Relaxed structures: ScAgTe2

In ScAgTe2, every Ag atom was replaced by Na or K. Each began in the structure of ScAgTe2, and the atoms and the lattice relaxed within its symmetry.

ScAgTe2 (P-3m1), relaxed in LDA (GPAW):
{"group": "P-3m1", "cell": {"a": 4.099, "c": 6.618}, "sites": [["Ag", "1a", 0, 0, 0], ["Sc", "1b", 0, 0, 0.5], ["Te", "2d", "1/3", "2/3", 0.2506]]}

ScAgTe2 (P-3m1), relaxed in vdW-DF2 (SIESTA):
{"group": "P-3m1", "cell": {"a": 4.383, "c": 7.246}, "sites": [["Ag", "1a", 0, 0, 0], ["Sc", "1b", 0, 0, 0.5], ["Te", "2d", "1/3", "2/3", 0.2675]]}

ScNaTe2 (P-3m1), relaxed in PBEsol (VASP):
{"group": "P-3m1", "cell": {"a": 4.155, "c": 7.535}, "sites": [["Na", "1a", 0, 0, 0], ["Sc", "1b", 0, 0, 0.5], ["Te", "2d", "1/3", "2/3", 0.2799]]}

ScNaTe2 (P-3m1), relaxed in LDA (GPAW):
{"group": "P-3m1", "cell": {"a": 4.1, "c": 7.389}, "sites": [["Na", "1a", 0, 0, 0], ["Sc", "1b", 0, 0, 0.5], ["Te", "2d", "1/3", "2/3", 0.2777]]}

ScNaTe2 (P-3m1), relaxed in vdW-DF2 (SIESTA):
{"group": "P-3m1", "cell": {"a": 4.339, "c": 7.682}, "sites": [["Na", "1a", 0, 0, 0], ["Sc", "1b", 0, 0, 0.5], ["Te", "2d", "1/3", "2/3", 0.2781]]}

ScKTe2 (P-3m1), relaxed in PBEsol (VASP):
{"group": "P-3m1", "cell": {"a": 4.22, "c": 8.214}, "sites": [["K", "1a", 0, 0, 0], ["Sc", "1b", 0, 0, 0.5], ["Te", "2d", "1/3", "2/3", 0.3019]]}

ScKTe2 (P-3m1), relaxed in LDA (GPAW):
{"group": "P-3m1", "cell": {"a": 4.155, "c": 8.052}, "sites": [["K", "1a", 0, 0, 0], ["Sc", "1b", 0, 0, 0.5], ["Te", "2d", "1/3", "2/3", 0.2995]]}

ScKTe2 (P-3m1), relaxed in vdW-DF2 (SIESTA):
{"group": "P-3m1", "cell": {"a": 4.41, "c": 8.391}, "sites": [["K", "1a", 0, 0, 0], ["Sc", "1b", 0, 0, 0.5], ["Te", "2d", "1/3", "2/3", 0.3005]]}

ScKTe2 (P-3m1), held on the lattice of ScAgTe2, relaxed in r2SCAN (VASP):
{"group": "P-3m1", "cell": {"a": 4.214, "c": 6.9}, "sites": [["K", "1a", 0, 0, 0], ["Sc", "1b", 0, 0, 0.5], ["Te", "2d", "1/3", "2/3", 0.2847]]}

ScKTe2 (P-3m1), held on the lattice of ScAgTe2, relaxed in PBEsol (VASP):
{"group": "P-3m1", "cell": {"a": 4.157, "c": 6.714}, "sites": [["K", "1a", 0, 0, 0], ["Sc", "1b", 0, 0, 0.5], ["Te", "2d", "1/3", "2/3", 0.2831]]}

ScKTe2 (P-3m1), held on the lattice of ScAgTe2, relaxed in LDA (GPAW):
{"group": "P-3m1", "cell": {"a": 4.099, "c": 6.618}, "sites": [["K", "1a", 0, 0, 0], ["Sc", "1b", 0, 0, 0.5], ["Te", "2d", "1/3", "2/3", 0.2816]]}

ScKTe2 (P-3m1), held on the lattice of ScAgTe2, relaxed in vdW-DF2 (SIESTA):
{"group": "P-3m1", "cell": {"a": 4.382, "c": 7.249}, "sites": [["K", "1a", 0, 0, 0], ["Sc", "1b", 0, 0, 0.5], ["Te", "2d", "1/3", "2/3", 0.2868]]}
